Ru3Ir2PdNi6 (Pmm2)

Ru3Ir2PdNi6 was derived from Fe3Co2PdNi6 (Pmm2; itself made from Ni3Fe by substitution) by replacing Co by Ir, then replacing Fe by Ru.

The geometry is from PBEsol (our DFT code, 420 eV cutoff) under symmetry constraints. Single-point runs followed with the hybrid HSEsol (our DFT code). Values from the hybrid HSE06 (our DFT code) and the machine-learned potential PET-OMat-S follow a separate relaxation.

Computing times, on virtual CPUs of a shared AMD EPYC server
Method | k-points | One run
PBEsol (our DFT code) | 9×9×3 | 98 s on 1 CPU
r2SCAN (VASP) | 9×9×3 | not given
HSEsol (our DFT code) | 9×9×3 | 2.6 min on 8 CPUs
HSE06 (our DFT code) | 9×9×3 | 2.8 min on 8 CPUs
PET-OMat-S | n/a | under 1 s on 1 CPU
One run is the wall time to compute the 12-atom cell from scratch, at fixed geometry with those k-points, plus any analysis of its bands, orbitals and charges, which differs between methods.

The properties listed below are for a state with no moment on Ni. HSE06 tends to make a metal's bands too wide and its moments too large, so a GGA is often nearer to measurement. HSEsol tends to make a metal's bands too wide and its moments too large, so a GGA is often nearer to measurement. HSEsol is HSE06's screened hybrid on PBEsol in place of PBE. The density of states is a broadened average over interpolated bands, and can be 20% or more from the value at the Fermi level itself.

Property | PBEsol | HSE06 | PET-OMat-S | HSEsol
Formation energy (eV/atom) | 0.140 | 0.289 | 0.138 | n/a
Volume per atom (Å³) | 12.18 | 12.20 | 12.64 | n/a
Bulk modulus (GPa) | n/a | n/a | 229 | n/a
Density of states within 0.4 eV of E_F (states/eV per atom) | 1.57 | 0.90 | n/a | 0.92

It has no band gap in PBEsol, and the states at the Fermi level are mainly Ni d and Ru d. It has none in HSEsol or HSE06 either.

At 0 K, PET-OMat-S finds no imaginary vibration in a supercell of 48 atoms. In PBEsol it is unstable against its elements.

The crystal is orthorhombic (Pmm2). Its primitive cell in extended XYZ format, in Å:
12
Lattice="-3.6838 0 0 0 -3.6238 0 0 0 10.9474" pbc="T T T"
Ru 0 0 0.071
Ru 0 0 7.309
Ru 0 0 3.571
Ir -1.842 0 9.101
Ir -1.842 -1.812 0.072
Ni 0 -1.812 9.14
Ni 0 -1.812 5.462
Ni -1.842 -1.812 7.282
Ni 0 -1.812 1.847
Ni -1.842 0 1.892
Ni -1.842 -1.812 3.577
Pd -1.842 0 5.412